Computed properties of TaWMo3N5 (P3m1)

This crystal was derived from TaWMo3P5 (P3m1; itself made from MoP by substitution) by replacing P by N.

Method
The geometry is from PBEsol (Quantum ESPRESSO, 50 Ry cutoff) under symmetry constraints. Values from the machine-learned potential PET-OMAD-S and LDA (VASP) follow a separate relaxation.

Computing times, on virtual CPUs of a shared server
Method | k-points | One run
PBEsol (Quantum ESPRESSO) | 13×13×2 | 95 s on 8 CPUs
LDA (VASP) | 13×13×2 | not given
MS2 (VASP) | 13×13×2 | not given
PET-OMAD-S | n/a | under 1 s on 1 CPU
One run is the wall time to compute the 10-atom cell from scratch, at fixed geometry with those k-points, plus any analysis of its bands, orbitals and charges, which differs between methods.

The density of states is a broadened average over interpolated bands, and can be 20% or more from the value at the Fermi level itself.

Structure
{"space_group": "P3m1 (No. 156)", "abc_angstrom": [2.864, 2.864, 14.192], "angles": [90, 90, 120], "sites": [["N", "1b", 0.3333, 0.6667, 0.0991], ["N", "1b", 0.3333, 0.6667, 0.3017], ["N", "1b", 0.3333, 0.6667, 0.4971], ["N", "1b", 0.3333, 0.6667, 0.7012], ["N", "1b", 0.3333, 0.6667, 0.9006], ["Mo", "1a", 0, 0, 0.9977], ["Mo", "1a", 0, 0, 0.6024], ["Mo", "1a", 0, 0, 0.7999], ["Ta", "1a", 0, 0, 0.1989], ["W", "1a", 0, 0, 0.4015]]}

Properties
Formation energy (eV/atom): PBEsol gives −0.650, PET-OMAD-S gives −0.652, LDA gives −0.866
Volume per atom (Å³): PBEsol gives 10.08, PET-OMAD-S gives 10.10, LDA gives 9.96
Bulk modulus (GPa): PET-OMAD-S gives 333
Density of states at E_F (states/eV per atom): PBEsol gives 0.43, LDA gives 0.43

It has no band gap in PBEsol, and the states at the Fermi level are mainly Mo d.

Stability
At 0 K, PET-OMAD-S finds no imaginary vibration in a supercell of 40 atoms.